Crystal record: CaSiCl6 (Fm-3m)

CaSiCl6 was modelled from BaSiF6 (Fm-3m) by replacing F by Cl, then replacing Ba by Ca.

How was it computed?
Structure relaxed by HSE06 in our DFT code. Also run on that structure: GLLB-SC (GPAW). Relaxed separately: r2SCAN (our DFT code) and the machine-learned potential PET-MAD-S 1.6.

Computing times, on virtual CPUs of a shared AMD EPYC server
Method | k-points | One run
HSE06 (our DFT code) | 5×5×5 | 38 s on 2 CPUs
r2SCAN (our DFT code) | 5×5×5 | 18 s on 1 CPU
GLLB-SC (GPAW) | 5×5×5 | not given
TASK (VASP) | 5×5×5 | not given
HSEsol+SOC (our DFT code) | 3×3×3 | 77 s on 2 CPUs
PET-MAD-S 1.6 | n/a | under 1 s on 1 CPU
One run is the wall time to compute the 8-atom cell from scratch, at fixed geometry with those k-points, plus any analysis of its bands, orbitals and charges, which differs between methods. Semilocal runs correct the energies, forces and stresses of HSEsol+SOC (our DFT code) for a coarse k-mesh, and a single run's time leaves them out.

A machine-learned potential finds that this structure, once disturbed, distorts and gains at least 89 meV per atom.

Where are the atoms?
The crystal is cubic (Fm-3m). Its primitive cell in extended XYZ format, in Å:
8
Lattice="0 4.9481 4.9481 4.9481 0 4.9481 4.9481 4.9481 0" pbc="T T T"
Cl 2.741 4.948 4.948
Cl 7.155 4.948 4.948
Cl 4.948 2.741 4.948
Cl 4.948 7.155 4.948
Cl 4.948 4.948 2.741
Cl 4.948 4.948 7.155
Si 4.948 4.948 4.948
Ca 0 0 0

Ca has 6 Cl at 2.74 Å; Si has 6 Cl at 2.21 Å.

What does the calculation predict?
Band gap (eV): HSE06 gives 3.76, r2SCAN gives 2.95, GLLB-SC gives 5.02
Formation energy (eV/atom): HSE06 gives −1.478, r2SCAN gives −1.594, PET-MAD-S 1.6 gives −1.592
Volume per atom (Å³): HSE06 gives 30.29, r2SCAN gives 30.08, PET-MAD-S 1.6 gives 30.21
Bulk modulus (GPa): PET-MAD-S 1.6 gives 31
Harmonic-mean electron mass (m_e): HSE06 gives 0.445, r2SCAN gives 0.480, GLLB-SC gives 0.545

In HSE06 the gap is direct.

What is known of its stability?
At 0 K, PET-MAD-S 1.6 finds it unstable, with imaginary vibration at the zone centre (down to 75i cm⁻¹).